Orthorhombic BAlNSb from first principles

BAlNSb was derived from GaAlPSb (Pmm2; itself made from AlSb by substitution) by replacing Ga by B, then replacing P by N.

We optimised the atoms and lattice with plane-wave PBE in VASP, keeping the symmetry. For comparison we relaxed it with the machine-learned potential PET-MAD-S 1.6.

Computing times, on virtual CPUs of a shared server
Method | k-points | One run
PBE (VASP) | 11×10×7 | 2.1 min on 1 CPU
PET-MAD-S 1.6 | n/a | under 1 s on 1 CPU
One run is the wall time to compute the 4-atom cell from scratch, at fixed geometry with those k-points, plus any analysis of its bands, orbitals and charges, which differs between methods.

The cell's proportions changed by 26% as it relaxed. A machine-learned potential finds that this structure, once disturbed, distorts and gains at least 142 meV per atom. The density of states is a broadened average over interpolated bands, and can be 20% or more from the value at the Fermi level itself. The Fermi velocity is from interpolated bands, which at times puts it 10 to 20% too low.

data_BAlNSb
_symmetry_space_group_name_H-M 'Pmm2'
_symmetry_Int_Tables_number 25
_cell_length_a 2.776
_cell_length_b 3.81
_cell_length_c 5.617
_cell_angle_alpha 90
_cell_angle_beta 90
_cell_angle_gamma 90
loop_
_atom_site_label
_atom_site_fract_x
_atom_site_fract_y
_atom_site_fract_z
Al1 0.5 0.5 0.6495
N1 0.5 0 0.7726
B1 0 0 0.9035
Sb1 0 0.5 0.1744

Method | Formation energy (eV/atom) | Volume per atom (Å³) | Density of states at E_F (states/eV per atom) | Mean Fermi velocity (10⁵ m/s)
PBE | 0.012 | 14.85 | 0.28 | 6.7
PET-MAD-S 1.6 | 0.002 | 14.66 | n/a | n/a

It has no band gap in PBE.

At 0 K, PET-MAD-S 1.6 finds it unstable against strain.